Ca4OF6 (P42/nmc)

Ca4OF6 was modelled from Mg4OF6 (P42/nmc; itself made from Cd4OF6 by substitution) by replacing Mg by Ca.

VASP relaxed the cell in PBEsol, with PBE PAW potentials (O, F, Ca_sv), a 520 eV cutoff, Gaussian smearing of 0.02 eV. That geometry also served for the hybrid HSE06 (VASP) and mBJ (VASP). A copy was also relaxed with the machine-learned potential SevenNet-0.

Computing times, on virtual CPUs of a shared server
Method | k-points | One run
PBEsol (VASP) | 3×3×5 | 4.6 min on 2 CPUs
mBJ (VASP) | 3×3×5 | 4.2 min on 8 CPUs
HSE06 (VASP) | 2×2×3 | 10 min on 12 CPUs
SevenNet-0 | n/a | under 1 s on 1 CPU
One run is the wall time to compute the 22-atom cell from scratch, at fixed geometry with those k-points, plus any analysis of its bands, orbitals and charges, which differs between methods.

The crystal is tetragonal (P42/nmc). Its primitive cell in extended XYZ format, in Å:
22
Lattice="7.5966 0 0 0 7.5966 0 0 0 5.4434" pbc="T T T"
O 3.798 3.798 0
O 0 0 2.722
F 3.798 0 5.172
F 3.798 0 2.451
F 0 3.798 2.993
F 0 3.798 0.271
F 5.955 5.955 0
F 2.157 5.439 2.722
F 2.157 2.157 2.722
F 5.955 1.641 0
F 1.641 5.955 0
F 5.439 5.439 2.722
F 1.641 1.641 0
F 5.439 2.157 2.722
Ca 3.798 1.86 1.094
Ca 3.798 5.736 1.094
Ca 1.938 0 3.816
Ca 5.659 0 3.816
Ca 1.86 3.798 4.349
Ca 0 1.938 1.627
Ca 0 5.659 1.627
Ca 5.736 3.798 4.349

Ca has 6 F at 2.30 to 2.43 and 1 O at 2.23 Å.

At 0 K, SevenNet-0 finds no imaginary vibration in a supercell of 44 atoms.

Property | Method and value
Band gap (eV) | PBEsol gives 4.84, HSE06 gives 6.52, mBJ gives 8.14
Formation energy (eV/atom) | PBEsol gives −3.780, SevenNet-0 gives −3.724
Volume per atom (Å³) | PBEsol gives 14.28, SevenNet-0 gives 14.93
Bulk modulus (GPa) | SevenNet-0 gives 74
Harmonic-mean electron mass (m_e) | PBEsol gives 0.567

In PBEsol the gap is direct; the valence edge is mainly O p.